Relaxed structures: InGaAl2N4

In InGaAl2N4, every Ga atom was replaced by B, Sc or Y. Each began in the structure of InGaAl2N4, and the atoms and the lattice relaxed within its symmetry.

InGaAl2N4 (Pm), relaxed in PBE (Quantum ESPRESSO):
{"group": "Pm", "cell": {"a": 5.266, "b": 3.246, "c": 5.684, "beta": 90.18}, "sites": [["Al", "1a", 0.4994, 0, 0.3265], ["Al", "1b", 0.0024, 0.5, 0.1679], ["Ga", "1b", 0.4965, 0.5, 0.8423], ["In", "1a", 0.9992, 0, 0.6606], ["N", "1a", 0.1338, 0, 0.3045], ["N", "1a", 0.5877, 0, 0.6573], ["N", "1b", 0.1286, 0.5, 0.8633], ["N", "1b", 0.6324, 0.5, 0.1775]]}

InBAl2N4 (Pm), unstable to distortion according to a learned potential, relaxed in PBE (Quantum ESPRESSO):
{"group": "Pm", "cell": {"a": 5.072, "b": 3.108, "c": 5.395, "beta": 90.35}, "sites": [["Al", "1a", 0.4953, 0, 0.32], ["Al", "1b", 0.0019, 0.5, 0.1581], ["B", "1b", 0.4836, 0.5, 0.854], ["In", "1a", 0.995, 0, 0.6772], ["N", "1a", 0.1225, 0, 0.3092], ["N", "1a", 0.5749, 0, 0.6878], ["N", "1b", 0.187, 0.5, 0.8644], ["N", "1b", 0.6198, 0.5, 0.1292]]}

InScAl2N4 (Pm), relaxed in PBE (Quantum ESPRESSO):
{"group": "Pm", "cell": {"a": 5.202, "b": 3.313, "c": 5.906, "beta": 90.16}, "sites": [["Al", "1a", 0.5052, 0, 0.3293], ["Al", "1b", 0.0012, 0.5, 0.1714], ["In", "1a", 0.0069, 0, 0.6533], ["N", "1a", 0.1333, 0, 0.3029], ["N", "1a", 0.5858, 0, 0.6436], ["N", "1b", 0.1068, 0.5, 0.865], ["N", "1b", 0.6325, 0.5, 0.1917], ["Sc", "1b", 0.5084, 0.5, 0.8428]]}

InScAl2N4 (Pm), held on the lattice of InGaAl2N4, relaxed in PBE (Quantum ESPRESSO):
{"group": "Pm", "cell": {"a": 5.266, "b": 3.246, "c": 5.684, "beta": 90.18}, "sites": [["Al", "1a", 0.504, 0, 0.3293], ["Al", "1b", 0.0007, 0.5, 0.1709], ["In", "1a", 0.9978, 0, 0.652], ["N", "1a", 0.1391, 0, 0.2999], ["N", "1a", 0.5894, 0, 0.6469], ["N", "1b", 0.1095, 0.5, 0.8616], ["N", "1b", 0.6389, 0.5, 0.1942], ["Sc", "1b", 0.5006, 0.5, 0.8453]]}
